Relaxed structures: Mo3Si

In Mo3Si, one Si atom in 8 was replaced by Zn, As or Bi. All runs used one cell of 32 atoms, in which the atoms and the lattice relaxed.

Zn substituting for Si in Mo3Si (Pm-3n), 1 in 8, relaxed in PBE (Quantum ESPRESSO):
{"group": "Im-3", "cell": {"a": 9.812}, "sites": [["Mo", "24g", 0, 0.2499, 0.3748], ["Mo", "24g", 0, 0.2516, 0.1255], ["Si", "6b", 0, 0, 0.5], ["Si", "8c", 0.25, 0.25, 0.25], ["Zn", "2a", 0, 0, 0]]}

As substituting for Si in Mo3Si (Pm-3n), 1 in 8, relaxed in PBE (Quantum ESPRESSO):
{"group": "Im-3", "cell": {"a": 9.817}, "sites": [["As", "2a", 0, 0, 0], ["Mo", "24g", 0, 0.2505, 0.3751], ["Mo", "24g", 0, 0.2519, 0.1257], ["Si", "6b", 0, 0, 0.5], ["Si", "8c", 0.25, 0.25, 0.25]]}

Bi substituting for Si in Mo3Si (Pm-3n), 1 in 8, relaxed in PBE (Quantum ESPRESSO):
{"group": "Im-3", "cell": {"a": 9.882}, "sites": [["Bi", "2a", 0, 0, 0], ["Mo", "24g", 0, 0.2505, 0.3754], ["Mo", "24g", 0, 0.2594, 0.1282], ["Si", "6b", 0, 0, 0.5], ["Si", "8c", 0.25, 0.25, 0.25]]}
